Relaxed structures: Hf3Zr3CN5

One point defect at a time was put into Hf3Zr3CN5: Hf-on-Zr antisite (site 3 of 3); Hf vacancy (site 2 of 3); O interstitial. The perfect cell has 24 atoms. Its lattice was held, and the atoms relaxed.

Hf3Zr3CN5 (Pmm2), relaxed in r2SCAN:
{"group": "Pmm2", "cell": {"a": 3.239, "b": 4.564, "c": 9.732}, "sites": [["C", "1c", 0.5, 0, 0.4964], ["Hf", "1a", 0, 0, 0.3358], ["Hf", "1d", 0.5, 0.5, 0.1639], ["Hf", "1d", 0.5, 0.5, 0.5007], ["N", "1b", 0, 0.5, 0.0058], ["N", "1b", 0, 0.5, 0.3306], ["N", "1b", 0, 0.5, 0.6635], ["N", "1c", 0.5, 0, 0.1686], ["N", "1c", 0.5, 0, 0.8348], ["Zr", "1a", 0, 0, 0.6649], ["Zr", "1a", 0, 0, 0.9988], ["Zr", "1d", 0.5, 0.5, 0.8362]]}

Hf3Zr3CN5 (Pmm2), relaxed in PBEsol:
{"group": "Pmm2", "cell": {"a": 3.218, "b": 4.536, "c": 9.661}, "sites": [["C", "1c", 0.5, 0, 0.497], ["Hf", "1a", 0, 0, 0.3349], ["Hf", "1d", 0.5, 0.5, 0.1645], ["Hf", "1d", 0.5, 0.5, 0.5005], ["N", "1b", 0, 0.5, 0.0045], ["N", "1b", 0, 0.5, 0.3312], ["N", "1b", 0, 0.5, 0.6641], ["N", "1c", 0.5, 0, 0.1682], ["N", "1c", 0.5, 0, 0.8348], ["Zr", "1a", 0, 0, 0.6657], ["Zr", "1a", 0, 0, 0.9992], ["Zr", "1d", 0.5, 0.5, 0.8355]]}

A neutral Hf-on-Zr antisite (site 3 of 3) in Hf3Zr3CN5 (Pmm2), 24-atom cell, relaxed in r2SCAN:
24
Lattice="-3.2387 4.5641 0 -3.2387 -4.5641 0 3.2387 0 9.7316" pbc="T T T"
N -3.273 -2.282 0.029
N -3.204 2.282 0.029
Hf -1.619 -2.282 1.582
N -4.858 0.003 1.643
N -1.619 -0.003 1.643
Hf -1.619 2.282 1.603
N -3.239 -2.282 3.217
N -3.239 2.282 3.217
Hf -3.239 0 3.268
Hf 0 0 3.268
C -4.858 -0.004 4.832
C -1.619 0.004 4.832
Hf -1.619 -2.282 4.862
Hf -1.619 2.282 4.881
N -0.025 -2.282 6.482
Zr -3.239 0 6.469
Zr 0 0 6.469
N 0.025 2.282 6.482
Hf -1.619 -2.282 8.127
N -1.619 -0.04 8.125
N 1.619 0.04 8.125
Zr -1.619 2.282 8.145
Zr -3.239 0 9.725
Zr 0 0 9.725

A neutral Hf-on-Zr antisite (site 3 of 3) in Hf3Zr3CN5 (Pmm2), 24-atom cell, relaxed in PBEsol:
24
Lattice="-3.218 4.5362 0 -3.218 -4.5362 0 3.218 0 9.6605" pbc="T T T"
N -3.242 -2.268 0.022
N -3.194 2.268 0.022
Hf -1.609 -2.268 1.581
N -4.827 0.003 1.626
N -1.609 -0.003 1.626
Hf -1.609 2.268 1.594
N -3.218 -2.268 3.199
Hf -3.218 0 3.235
Hf 0 0 3.235
N -3.218 2.268 3.199
Hf -1.609 -2.268 4.827
C -4.827 -0.003 4.802
C -1.609 0.003 4.802
Hf -1.609 2.268 4.841
N -0.02 -2.268 6.436
Zr -3.218 0 6.43
Zr 0 0 6.43
N 0.02 2.268 6.436
Hf -1.609 -2.268 8.064
N -1.609 -0.031 8.065
N 1.609 0.031 8.065
Zr -1.609 2.268 8.075
Zr -3.218 0 9.656
Zr 0 0 9.656

A neutral Hf vacancy (site 2 of 3) in Hf3Zr3CN5 (Pmm2), 24-atom cell, relaxed in r2SCAN:
23
Lattice="-3.2387 4.5641 0 -3.2387 -4.5641 0 3.2387 0 9.7316" pbc="T T T"
N -3.237 -2.282 0.04
N -3.24 2.282 0.04
Hf -1.619 2.282 1.571
Hf -1.619 -2.282 1.741
N -4.858 0.02 1.65
N -1.619 -0.02 1.65
N -3.317 -2.282 3.111
N -3.161 2.282 3.111
Hf -3.239 0 3.312
Hf 0 0 3.312
C -1.619 0.094 4.832
C -1.619 4.47 4.832
Hf -1.619 2.282 4.886
Zr -3.239 0 6.429
Zr 0 0 6.429
N 0.093 -2.282 6.568
N -0.093 2.282 6.568
Zr -1.619 -2.282 8.005
N -1.619 -0.017 8.104
N 1.619 0.017 8.104
Zr -1.619 2.282 8.17
Zr -3.239 0 9.72
Zr 0 0 9.72

A neutral Hf vacancy (site 2 of 3) in Hf3Zr3CN5 (Pmm2), 24-atom cell, relaxed in PBEsol:
23
Lattice="-3.218 4.5362 0 -3.218 -4.5362 0 3.218 0 9.6605" pbc="T T T"
N -3.217 -2.268 0.034
N -3.219 2.268 0.034
N -4.827 0.015 1.633
N -1.609 -0.015 1.633
Hf -1.609 2.268 1.561
Hf -1.609 -2.268 1.723
N -3.291 -2.268 3.106
N -3.145 2.268 3.106
Hf -3.218 0 3.278
Hf 0 0 3.278
C -1.609 0.081 4.802
Hf -1.609 2.268 4.843
C -1.609 4.455 4.802
Zr -3.218 0 6.389
Zr 0 0 6.389
N 0.084 -2.268 6.512
N -0.084 2.268 6.512
Zr -1.609 -2.268 7.95
N -1.609 -0.013 8.047
N 1.609 0.013 8.047
Zr -1.609 2.268 8.106
Zr -3.218 0 9.653
Zr 0 0 9.653

A neutral O interstitial in Hf3Zr3CN5 (Pmm2), 24-atom cell, relaxed in r2SCAN:
25
Lattice="-3.2387 4.5641 0 -3.2387 -4.5641 0 3.2387 0 9.7316" pbc="T T T"
Zr -3.229 0.012 0.02
Zr -0.01 0.012 0.02
N -3.256 -2.282 0.056
N -3.221 2.282 0.056
Hf -1.619 -2.284 1.588
N -4.858 0.021 1.641
N -1.619 0.024 1.636
Hf -1.619 2.328 1.602
N -3.216 -2.277 3.204
Hf -3.233 0.005 3.243
Hf -0.006 0.005 3.243
N -3.262 2.287 3.204
C -1.619 0.112 4.636
Hf -1.619 -2.267 4.809
C -4.858 0.019 4.818
Hf -1.619 2.253 4.869
N 0.219 -2.47 6.476
O -1.619 -1.188 6.505
Zr -3.249 -0.011 6.455
Zr 0.01 -0.011 6.455
N -0.219 2.094 6.476
N 1.619 0.037 8.091
Zr -1.619 2.308 8.143
Zr -1.619 -2.306 8.189
N -1.619 0.162 8.372

A neutral O interstitial in Hf3Zr3CN5 (Pmm2), 24-atom cell, relaxed in PBEsol:
25
Lattice="-3.218 4.5362 0 -3.218 -4.5362 0 3.218 0 9.6605" pbc="T T T"
N -3.231 -2.265 0.046
Zr -3.21 0.014 0.024
Zr -0.008 0.014 0.024
N -3.205 2.272 0.046
Hf -1.609 -2.267 1.582
N -4.827 0.019 1.624
N -1.609 0.021 1.621
Hf -1.609 2.307 1.594
N -3.2 -2.264 3.186
Hf -3.213 0.006 3.211
Hf -0.005 0.006 3.211
N -3.236 2.272 3.186
C -1.609 0.104 4.618
Hf -1.609 -2.263 4.767
C -4.827 0.015 4.787
Hf -1.609 2.244 4.827
N 0.209 -2.441 6.434
Zr -3.231 -0.006 6.416
Zr 0.013 -0.006 6.416
N -0.209 2.095 6.434
O -1.609 -1.178 6.45
N 1.609 0.03 8.039
Zr -1.609 -2.291 8.128
Zr -1.609 2.288 8.084
N -1.609 0.147 8.294
